Trigonal LiZnAs from first principles

LiZnAs was modelled from LiSnAs (R-3m) by replacing Sn by Zn.

Method
Structure relaxed by r2SCAN+rVV10 in our DFT code. Also run on that structure: the hybrid HSE06 (our DFT code) and LAK (VASP). Relaxed separately: rVV10 (our DFT code).

Computing times, on virtual CPUs of a shared AMD EPYC server
Method | k-points | One run
r2SCAN+rVV10 (our DFT code) | 11×11×11 | 77 s on 1 CPU
rVV10 (our DFT code) | 11×11×11 | 67 s on 1 CPU
LAK (VASP) | 11×11×11 | not given
HSE06 (our DFT code) | 10×10×10 | 44 s on 12 CPUs
One run is the wall time to compute the 6-atom cell from scratch, at fixed geometry with those k-points, plus any analysis of its bands, orbitals and charges, which differs between methods.

Structure
Trigonal, R-3m (No. 166, hexagonal axes), with a = 4.125 Å, c = 24.039 Å
Li 6c (0, 0, 0.1989)
As 6c (0, 0, 0.0866)
Zn 6c (0, 0, 0.4035)

Properties
Band gap (eV): r2SCAN+rVV10 gives 1.20, HSE06 gives 1.58, rVV10 gives 0.37, LAK gives 1.55
Formation energy (eV/atom): r2SCAN+rVV10 gives −0.432, rVV10 gives −0.357
Volume per atom (Å³): r2SCAN+rVV10 gives 19.68, rVV10 gives 20.58
Harmonic-mean electron mass (m_e): r2SCAN+rVV10 gives 0.105, HSE06 gives 0.116, rVV10 gives 0.046
Harmonic-mean hole mass (m_e): r2SCAN+rVV10 gives 0.22, HSE06 gives 0.23, rVV10 gives 0.15
Highest TO phonon at Γ (cm⁻¹): r2SCAN+rVV10 gives 353, rVV10 gives 327

In r2SCAN+rVV10 the gap is indirect; the valence edge is mainly As p; the conduction edge is mainly As s and Zn s.

Experiment
A sample of this composition has been made, with a cell that fits F-43m (Montag et al., 2015).

Stability
At 0 K, r2SCAN+rVV10 finds no imaginary vibration at the zone centre, though rVV10 finds it unstable against strain.